Computed properties of RhPtAg (P2/m)

This crystal was derived from Pt2Ag (P-3m1) by making a 1 + 1 superlattice of Pt and Rh (11-20) planes ({110} on the underlying cubic axes).

The geometry is from r2SCAN (our DFT code, 500 eV cutoff) under symmetry constraints. Values from the hybrid HSE06 (our DFT code), PBEsol (our DFT code) and the machine-learned potential MACE-MPA-0 follow a separate relaxation.

Computing times, on virtual CPUs of a shared AMD EPYC server
Method | k-points | One run
r2SCAN (our DFT code) | 13×7×5 | 76 s on 1 CPU
r2SCAN (VASP) | 13×7×5 | not given
PBEsol (our DFT code) | 13×7×5 | 46 s on 1 CPU
rMS-RPBEl (VASP) | 13×7×5 | not given
revTPSS (VASP) | 13×7×5 | not given
HSE06 (our DFT code) | 12×7×5 | 98 s on 6 CPUs
MACE-MPA-0 | n/a | under 1 s on 1 CPU
PBEsol+DMFT (w2dynamics) | 12×8×6 | not given
One run is the wall time to compute the 6-atom cell from scratch, at fixed geometry with those k-points, plus any analysis of its bands, orbitals and charges, which differs between methods. DMFT's k-points and times are for primitive cells, which can have fewer atoms, and one run covers its bands and all the iterations of its loop.

HSE06 tends to make a metal's bands too wide and its moments too large, so a GGA is often nearer to measurement. The density of states is a broadened average over interpolated bands, and can be 20% or more from the value at the Fermi level itself.

The crystal is monoclinic (P2/m). Its primitive cell in extended XYZ format, in Å:
6
Lattice="0 0 -2.7528 0.0115 -4.7753 0 -6.9781 0.0168 0" pbc="T T T"
Ag 0 0 0
Ag 0.006 -2.388 -1.376
Rh -2.413 -1.591 0
Rh -4.554 -3.168 0
Pt -2.335 -3.983 -1.376
Pt -4.632 -0.776 -1.376

Property | r2SCAN | HSE06 | PBEsol | MACE-MPA-0
Formation energy (eV/atom) | 0.075 | 0.094 | 0.084 | 0.075
Volume per atom (Å³) | 15.29 | 15.26 | 14.95 | 15.76
Bulk modulus (GPa) | 199 | 181 | 217 | 170
Density of states within 0.4 eV of E_F (states/eV per atom) | 1.18 | 0.82 | 1.21 | n/a
Shear modulus (GPa) | 71 | 66 | 78 | 62
Debye temperature from elasticity (K) | 295 | 285 | 310 | 278

It has no band gap in r2SCAN, and the states at the Fermi level are mainly Rh d and Pt d. It has none in HSE06 either. Dynamical mean-field theory (PBEsol+DMFT in w2dynamics; U = 4.5 eV and J = 0.67 eV on Rh d) describes the paramagnet at 600 K. Such results depend on U and J. The paramagnet is a Fermi liquid. It has a mass enhancement of 1.2 and no large unscreened d moment.

At 0 K, PBEsol finds no imaginary vibration at the zone centre. In r2SCAN it is unstable against its elements.